Relaxed structures: WO3

In WO3, one W atom in 8 was replaced by In or Te. All runs used one cell of 32 atoms, in which the atoms and the lattice relaxed.

WO3 (P4/ncc), relaxed in optPBE-vdW (VASP):
{"group": "P4/ncc", "origin": 2, "cell": {"a": 5.282, "c": 7.968}, "sites": [["O", "4c", 0.25, 0.25, 0.4944], ["O", "8f", 0.0481, 0.5481, 0.25], ["W", "4c", 0.25, 0.25, 0.2171]]}

In substituting for W in WO3 (P4/ncc), 1 in 8, spin-polarized, relaxed in PBEsol (our DFT code):
{"group": "I4", "cell": {"a": 7.645, "c": 15.698}, "sites": [["In", "2a", 0, 0, 0.8672], ["O", "2a", 0, 0, 0.007], ["O", "2a", 0, 0, 0.2537], ["O", "2a", 0, 0, 0.496], ["O", "2a", 0, 0, 0.7323], ["O", "4b", 0, 0.5, 0.0041], ["O", "4b", 0, 0.5, 0.2497], ["O", "8c", 0, 0.7501, 0.1294], ["O", "8c", 0, 0.747, 0.619], ["O", "8c", 0.0002, 0.7515, 0.3782], ["O", "8c", 0.0002, 0.7326, 0.8676], ["W", "2a", 0, 0, 0.1185], ["W", "2a", 0, 0, 0.3689], ["W", "2a", 0, 0, 0.6185], ["W", "4b", 0, 0.5, 0.1369], ["W", "4b", 0, 0.5, 0.39]]}

Te substituting for W in WO3 (P4/ncc), 1 in 8, relaxed in PBEsol (our DFT code):
{"group": "I4", "cell": {"a": 7.46, "c": 15.383}, "sites": [["O", "2a", 0, 0, 0.2463], ["O", "2a", 0, 0, 0.4981], ["O", "2a", 0, 0, 0.7498], ["O", "2a", 0, 0, 0.9996], ["O", "4b", 0, 0.5, 0.2495], ["O", "4b", 0, 0.5, 0.4993], ["O", "8c", 0.0421, 0.7484, 0.1228], ["O", "8c", 0.0421, 0.2502, 0.372], ["O", "8c", 0.0422, 0.7509, 0.6223], ["O", "8c", 0.05, 0.2513, 0.8716], ["Te", "2a", 0, 0, 0.878], ["W", "2a", 0, 0, 0.1284], ["W", "2a", 0, 0, 0.3804], ["W", "2a", 0, 0, 0.6301], ["W", "4b", 0, 0.5, 0.1343], ["W", "4b", 0, 0.5, 0.3841]]}

Te substituting for W in WO3 (P4/ncc), 1 in 8, relaxed in optPBE-vdW (VASP):
{"group": "I4", "cell": {"a": 7.51, "c": 15.557}, "sites": [["O", "2a", 0, 0, 0.2463], ["O", "2a", 0, 0, 0.4979], ["O", "2a", 0, 0, 0.7497], ["O", "2a", 0, 0, 0.9996], ["O", "4b", 0, 0.5, 0.2495], ["O", "4b", 0, 0.5, 0.4992], ["O", "8c", 0.0482, 0.2504, 0.3721], ["O", "8c", 0.0497, 0.7483, 0.1229], ["O", "8c", 0.0498, 0.7509, 0.6224], ["O", "8c", 0.0574, 0.2509, 0.8714], ["Te", "2a", 0, 0, 0.8782], ["W", "2a", 0, 0, 0.1283], ["W", "2a", 0, 0, 0.3803], ["W", "2a", 0, 0, 0.6302], ["W", "4b", 0, 0.5, 0.1342], ["W", "4b", 0, 0.5, 0.3841]]}

Te substituting for W in WO3 (P4/ncc), 1 in 8, relaxed in r2SCAN (our DFT code):
{"group": "I4", "cell": {"a": 7.43, "c": 15.466}, "sites": [["O", "2a", 0, 0, 0.2448], ["O", "2a", 0, 0, 0.4979], ["O", "2a", 0, 0, 0.7509], ["O", "2a", 0, 0, 0.9988], ["O", "4b", 0, 0.5, 0.2488], ["O", "4b", 0, 0.5, 0.4985], ["O", "8c", 0.0435, 0.2502, 0.3714], ["O", "8c", 0.0454, 0.7479, 0.1218], ["O", "8c", 0.0458, 0.7515, 0.6225], ["O", "8c", 0.0499, 0.2505, 0.8711], ["Te", "2a", 0, 0, 0.8795], ["W", "2a", 0, 0, 0.1293], ["W", "2a", 0, 0, 0.3829], ["W", "2a", 0, 0, 0.6334], ["W", "4b", 0, 0.5, 0.1353], ["W", "4b", 0, 0.5, 0.3851]]}

Te substituting for W in WO3 (P4/ncc), 1 in 8, relaxed in HSE06 (our DFT code):
{"group": "I4", "cell": {"a": 7.452, "c": 15.472}, "sites": [["O", "2a", 0, 0, 0.2437], ["O", "2a", 0, 0, 0.4976], ["O", "2a", 0, 0, 0.7513], ["O", "2a", 0, 0, 0.9985], ["O", "4b", 0, 0.5, 0.2482], ["O", "4b", 0, 0.5, 0.4979], ["O", "8c", 0.0325, 0.25, 0.3714], ["O", "8c", 0.0328, 0.7476, 0.1213], ["O", "8c", 0.0333, 0.7518, 0.6228], ["O", "8c", 0.0371, 0.2505, 0.8709], ["Te", "2a", 0, 0, 0.8802], ["W", "2a", 0, 0, 0.1297], ["W", "2a", 0, 0, 0.384], ["W", "2a", 0, 0, 0.6349], ["W", "4b", 0, 0.5, 0.1358], ["W", "4b", 0, 0.5, 0.3855]]}
